Relaxed structures from a DFT study of Na on Zn's site in ZnTe (F-43m)

They can include metastable forms and reference structures, such as a clean host or a free molecule. Learned potentials proposed many of the starting structures, and made any amorphous part.

A periodic cell (NaTe27Zn26, charge -1), relaxed in r2SCAN+rVV10:
54
Lattice="9.1221 0 -9.1221 0 9.1221 -9.1221 9.1221 9.1221 0" pbc="T T T"
Zn 12.166 12.178 -18.219
Zn 15.19 15.195 -18.218
Te 13.68 13.673 -16.724
Te 10.729 10.736 -16.637
Te 16.612 16.619 -16.611
Zn 12.167 9.156 -15.197
Zn 9.141 12.174 -15.201
Zn 15.198 12.171 -15.194
Zn 12.167 15.198 -15.2
Zn 18.219 15.198 -15.183
Zn 15.186 18.226 -15.187
Te 10.642 7.6 -13.689
Te 7.593 10.645 -13.692
Te 13.684 10.635 -13.683
Te 10.643 13.669 -13.692
Te 16.724 13.675 -13.678
Te 13.681 16.717 -13.683
Zn 12.159 6.097 -12.156
Zn 9.12 9.132 -12.172
Zn 15.2 9.149 -12.167
Zn 6.088 12.169 -12.155
Zn 12.171 12.169 -12.17
Zn 18.223 12.176 -12.167
Zn 9.156 15.191 -12.177
Zn 15.2 15.2 -12.164
Zn 12.182 18.229 -12.175
Te 10.758 16.618 -10.753
Te 16.631 10.741 -10.733
Te 10.645 4.555 -10.647
Te 7.598 7.599 -10.644
Te 13.691 7.598 -10.641
Te 4.553 10.647 -10.646
Te 10.643 10.641 -10.643
Te 7.604 13.693 -10.642
Te 13.684 13.675 -10.642
Zn 9.121 6.077 -9.122
Zn 6.071 9.132 -9.121
Zn 12.174 9.129 -9.119
Zn 9.125 12.18 -9.118
Zn 15.195 12.177 -9.145
Zn 12.182 15.198 -9.142
Na 9.118 18.21 -9.128
Te 7.594 4.555 -7.599
Te 4.554 7.6 -7.599
Te 10.643 7.597 -7.6
Te 7.601 10.641 -7.599
Te 13.689 10.645 -7.596
Te 10.644 13.695 -7.598
Zn 3.037 3.048 -6.083
Zn 6.088 6.097 -6.082
Zn 9.126 9.129 -6.067
Te 4.562 4.564 -4.559
Te 7.606 7.596 -4.55
Te 10.65 10.645 -4.551

A periodic cell (NaTe64Zn63, charge -1), relaxed in r2SCAN+rVV10:
128
Lattice="-12.1628 0 12.1628 0 12.1628 12.1628 -12.1628 12.1628 0" pbc="T T T"
Zn -6.077 6.078 0.003
Te -4.56 4.56 4.56
Te -7.603 7.604 4.561
Te -10.643 10.64 4.553
Te -13.687 13.684 4.553
Zn -6.082 0.005 6.082
Zn -12.161 6.078 6.087
Zn -6.082 6.085 6.081
Zn -0.003 6.076 6.075
Zn -9.13 9.134 6.076
Zn -12.164 12.166 6.064
Zn -6.083 12.165 6.08
Zn -15.197 15.2 6.076
Te -7.603 4.561 7.604
Te -10.64 7.602 7.602
Te -4.56 7.603 7.603
Te -13.682 10.644 7.6
Te -7.602 10.64 7.602
Te -16.724 13.685 7.602
Te -10.646 13.68 7.6
Te -13.686 16.724 7.602
Zn -9.13 6.081 9.129
Zn -12.167 9.123 9.12
Zn -6.077 9.133 9.129
Zn -15.207 12.163 9.12
Zn -9.12 12.169 9.12
Zn -18.25 15.2 9.129
Zn -12.161 15.209 9.12
Zn -15.196 18.254 9.129
Te -10.64 4.554 10.64
Te -13.681 7.599 10.645
Te -7.601 7.602 10.641
Te -16.726 10.644 10.645
Te -10.643 10.642 10.643
Te -4.553 10.639 10.643
Te -19.773 13.685 10.64
Te -13.684 13.683 10.643
Te -7.599 13.68 10.646
Te -16.723 16.724 10.64
Te -10.645 16.726 10.645
Te -13.683 19.773 10.642
Zn -12.164 6.067 12.162
Zn -6.088 6.077 12.16
Zn -15.206 9.123 12.16
Zn -9.121 9.122 12.166
Zn -18.261 12.166 12.163
Zn -12.163 12.165 12.163
Zn -6.065 12.166 12.164
Zn -21.272 15.223 12.19
Zn -15.206 15.209 12.166
Zn -9.12 15.209 12.16
Zn -12.163 18.264 12.163
Zn -15.231 21.26 12.194
Na -12.167 24.288 12.157
Te -13.686 4.554 13.685
Te -16.724 7.602 13.686
Te -10.645 7.599 13.681
Te -19.773 10.641 13.684
Te -13.683 10.642 13.684
Te -7.599 10.644 13.682
Te -16.726 13.68 13.681
Te -10.642 13.683 13.684
Te -4.554 13.684 13.687
Te -19.746 16.74 13.687
Te -13.68 16.726 13.681
Te -7.602 16.724 13.687
Te -16.754 19.732 13.688
Te -10.642 19.774 13.685
Te -22.706 13.787 13.784
Te -13.809 22.683 13.809
Zn -15.197 6.081 15.196
Zn -18.25 9.134 15.197
Zn -12.16 9.122 15.206
Zn -21.272 12.195 15.218
Zn -15.206 12.169 15.206
Zn -9.12 12.163 15.206
Zn -24.301 15.222 15.217
Zn -18.249 15.206 15.207
Zn -12.166 15.209 15.207
Zn -6.077 15.2 15.197
Zn -21.284 18.241 15.205
Zn -15.208 18.247 15.208
Zn -9.13 18.254 15.197
Zn -18.243 21.282 15.206
Zn -12.194 21.262 15.232
Zn -15.233 24.3 15.231
Te -13.685 7.602 16.724
Te -16.724 10.64 16.724
Te -10.644 10.644 16.727
Te -19.744 13.684 16.745
Te -13.679 13.68 16.727
Te -7.602 13.686 16.725
Te -22.802 16.74 16.742
Te -16.725 16.721 16.726
Te -10.639 16.724 16.724
Te -19.765 19.76 16.723
Te -13.688 19.733 16.755
Te -16.751 22.797 16.752
Zn -15.196 9.133 18.249
Zn -21.283 15.206 18.239
Zn -15.206 15.206 18.25
Zn -9.13 15.2 18.25
Zn -18.244 18.245 18.244
Zn -21.282 21.282 18.245
Zn -15.207 21.282 18.243
Zn -12.162 12.165 18.262
Te -16.745 13.683 19.743
Te -13.686 16.741 19.746
Te -22.799 19.732 19.734
Te -19.737 22.797 19.738
Te -13.682 10.639 19.773
Te -10.638 13.684 19.773
Te -19.763 16.72 19.764
Te -16.723 19.761 19.766
Zn -15.22 12.192 21.268
Zn -18.24 15.206 21.282
Zn -12.19 15.222 21.269
Zn -21.28 18.247 21.281
Zn -15.205 18.241 21.283
Zn -24.293 21.259 21.257
Zn -18.246 21.282 21.283
Zn -21.256 24.3 21.258
Te -13.79 13.792 22.7
Te -22.679 22.682 22.679
Te -16.744 16.742 22.802
Te -19.735 19.733 22.801
Zn -15.222 15.224 24.298
Zn -21.257 21.262 24.297

A periodic cell (NaTe27Zn26, charge -1), relaxed in HSE06:
54
Lattice="9.1221 0 -9.1221 0 9.1221 -9.1221 9.1221 9.1221 0" pbc="T T T"
Zn 12.166 12.178 -18.219
Zn 15.19 15.195 -18.218
Te 13.68 13.673 -16.724
Te 10.729 10.736 -16.637
Te 16.612 16.619 -16.611
Zn 12.167 9.156 -15.197
Zn 9.141 12.174 -15.201
Zn 15.198 12.171 -15.194
Zn 12.167 15.198 -15.2
Zn 18.219 15.198 -15.183
Zn 15.186 18.226 -15.187
Te 10.642 7.6 -13.689
Te 7.593 10.645 -13.692
Te 13.684 10.635 -13.683
Te 10.643 13.669 -13.692
Te 16.724 13.675 -13.678
Te 13.681 16.717 -13.683
Zn 12.159 6.097 -12.156
Zn 9.12 9.132 -12.172
Zn 15.2 9.149 -12.167
Zn 6.088 12.169 -12.155
Zn 12.171 12.169 -12.17
Zn 18.223 12.176 -12.167
Zn 9.156 15.191 -12.177
Zn 15.2 15.2 -12.164
Zn 12.182 18.229 -12.175
Te 10.758 16.618 -10.753
Te 16.631 10.741 -10.733
Te 10.645 4.555 -10.647
Te 7.598 7.599 -10.644
Te 13.691 7.598 -10.641
Te 4.553 10.647 -10.646
Te 10.643 10.641 -10.643
Te 7.604 13.693 -10.642
Te 13.684 13.675 -10.642
Zn 9.121 6.077 -9.122
Zn 6.071 9.132 -9.121
Zn 12.174 9.129 -9.119
Zn 9.125 12.18 -9.118
Zn 15.195 12.177 -9.145
Zn 12.182 15.198 -9.142
Na 9.118 18.21 -9.128
Te 7.594 4.555 -7.599
Te 4.554 7.6 -7.599
Te 10.643 7.597 -7.6
Te 7.601 10.641 -7.599
Te 13.689 10.645 -7.596
Te 10.644 13.695 -7.598
Zn 3.037 3.048 -6.083
Zn 6.088 6.097 -6.082
Zn 9.126 9.129 -6.067
Te 4.562 4.564 -4.559
Te 7.606 7.596 -4.55
Te 10.65 10.645 -4.551

A periodic cell (NaTe27Zn26, net moment 1 μB), relaxed in HSE06:
54
Lattice="9.1221 0 -9.1221 0 9.1221 -9.1221 9.1221 9.1221 0" pbc="T T T"
Te 10.695 10.694 -16.674
Te 13.665 13.668 -16.709
Te 16.545 16.572 -16.539
Zn 9.12 6.073 -15.154
Zn 12.167 9.177 -15.2
Zn 9.158 12.176 -15.217
Zn 15.202 12.176 -15.19
Te 10.65 7.611 -13.682
Te 13.687 10.646 -13.676
Te 7.613 10.665 -13.673
Te 10.654 13.67 -13.697
Te 16.72 13.667 -13.656
Te 13.686 16.724 -13.679
Zn 12.162 6.107 -12.153
Zn 9.127 9.136 -12.164
Zn 12.172 12.177 -12.162
Zn 9.099 3.054 -12.131
Zn 6.091 6.099 -12.15
Zn 15.215 9.181 -12.149
Te 10.827 16.568 -10.819
Te 16.693 10.683 -10.669
Te 10.649 4.566 -10.641
Te 7.61 7.612 -10.634
Te 13.69 7.613 -10.644
Te 10.644 10.649 -10.638
Te 4.571 10.663 -10.632
Te 7.608 13.704 -10.633
Te 13.71 13.663 -10.643
Zn 6.112 3.052 -9.136
Zn 12.15 3.055 -9.094
Zn 3.091 6.069 -9.122
Zn 9.125 6.085 -9.117
Zn 15.161 6.073 -9.113
Zn 6.08 9.136 -9.114
Zn 12.173 9.136 -9.12
Zn 9.127 12.181 -9.117
Na 9.138 18.053 -9.106
Te 7.604 4.564 -7.591
Te 4.562 7.61 -7.593
Te 10.639 7.614 -7.603
Te 7.605 10.651 -7.598
Te 13.679 10.664 -7.604
Te 10.64 13.703 -7.602
Zn 3.04 3.073 -6.078
Zn 6.09 6.104 -6.08
Zn 12.157 6.101 -6.084
Zn 9.125 9.139 -6.071
Zn 6.059 0.07 -6.05
Te 4.564 4.574 -4.556
Te 7.598 7.614 -4.553
Te 10.637 10.665 -4.561
Zn 3.068 0.067 -3.061
Zn 9.123 6.076 -3.08
Zn 6.09 3.072 -3.032

A periodic cell (NaTe27Zn26, charge -1), relaxed in DD-RSH-CAM:
54
Lattice="9.1221 0 -9.1221 0 9.1221 -9.1221 9.1221 9.1221 0" pbc="T T T"
Zn 12.155 12.165 -18.222
Zn 15.199 15.204 -18.219
Te 10.7 10.707 -16.666
Te 13.678 13.672 -16.73
Te 16.639 16.644 -16.636
Zn 12.156 9.155 -15.208
Zn 9.139 12.162 -15.212
Zn 15.198 12.169 -15.195
Zn 12.166 15.199 -15.2
Zn 18.221 15.206 -15.193
Zn 15.196 18.23 -15.196
Te 10.642 7.601 -13.69
Te 7.594 10.645 -13.689
Te 13.683 10.63 -13.683
Te 10.636 13.67 -13.691
Te 16.729 13.674 -13.678
Te 13.682 16.723 -13.683
Zn 12.159 6.098 -12.156
Zn 9.12 9.13 -12.173
Zn 15.21 9.15 -12.157
Zn 6.089 12.17 -12.154
Zn 12.17 12.168 -12.169
Zn 18.226 12.165 -12.156
Zn 9.152 15.202 -12.168
Zn 15.201 15.2 -12.164
Zn 12.172 18.231 -12.166
Te 16.659 10.714 -10.705
Te 10.731 16.643 -10.727
Te 10.645 4.558 -10.646
Te 7.6 7.602 -10.642
Te 13.692 7.599 -10.64
Te 4.556 10.647 -10.646
Te 10.64 10.64 -10.64
Te 7.604 13.694 -10.642
Te 13.685 13.674 -10.637
Zn 9.121 6.077 -9.121
Zn 6.07 9.131 -9.121
Zn 12.175 9.129 -9.118
Zn 9.125 12.182 -9.118
Zn 15.207 12.166 -9.141
Zn 12.172 15.206 -9.141
Na 9.117 18.205 -9.129
Te 7.595 4.557 -7.599
Te 4.554 7.6 -7.599
Te 10.642 7.6 -7.602
Te 7.605 10.64 -7.601
Te 13.688 10.646 -7.596
Te 10.644 13.696 -7.598
Zn 3.036 3.048 -6.083
Zn 6.089 6.099 -6.082
Zn 9.127 9.129 -6.067
Te 4.562 4.566 -4.559
Te 10.648 10.645 -4.553
Te 7.606 7.599 -4.55

A periodic cell (NaTe27Zn26, net moment 1 μB), relaxed in DD-RSH-CAM:
54
Lattice="9.1221 0 -9.1221 0 9.1221 -9.1221 9.1221 9.1221 0" pbc="T T T"
Te 10.675 10.673 -16.695
Te 13.665 13.668 -16.711
Te 16.555 16.584 -16.549
Zn 9.126 6.075 -15.155
Zn 12.162 9.177 -15.205
Zn 9.159 12.17 -15.224
Zn 15.201 12.175 -15.19
Te 10.653 7.615 -13.683
Te 13.688 10.643 -13.675
Te 7.617 10.669 -13.671
Te 10.651 13.671 -13.696
Te 16.723 13.667 -13.656
Te 13.685 16.728 -13.679
Zn 12.162 6.106 -12.154
Zn 9.128 9.135 -12.163
Zn 12.172 12.175 -12.163
Zn 9.099 3.047 -12.124
Zn 6.092 6.099 -12.149
Zn 15.221 9.181 -12.143
Te 10.816 16.579 -10.809
Te 10.65 4.567 -10.642
Te 7.611 7.613 -10.633
Te 13.69 7.616 -10.647
Te 10.644 10.65 -10.638
Te 4.574 10.667 -10.629
Te 16.715 10.661 -10.648
Te 7.61 13.704 -10.631
Te 13.711 13.663 -10.641
Zn 6.119 3.045 -9.135
Zn 12.143 3.049 -9.095
Zn 3.09 6.071 -9.116
Zn 9.125 6.082 -9.117
Zn 15.162 6.075 -9.119
Zn 6.081 9.135 -9.113
Zn 12.172 9.135 -9.121
Zn 9.127 12.178 -9.117
Na 9.139 18.045 -9.106
Te 7.604 4.565 -7.589
Te 4.561 7.613 -7.59
Te 10.638 7.615 -7.604
Te 7.605 10.652 -7.598
Te 13.676 10.668 -7.608
Te 10.639 13.704 -7.603
Zn 6.063 0.08 -6.053
Zn 3.04 3.074 -6.078
Zn 6.089 6.104 -6.08
Zn 12.155 6.101 -6.085
Zn 9.124 9.138 -6.072
Te 4.564 4.576 -4.556
Te 7.595 7.618 -4.554
Te 10.633 10.669 -4.563
Zn 3.064 0.076 -3.057
Zn 9.116 6.079 -3.079
Zn 6.09 3.072 -3.032
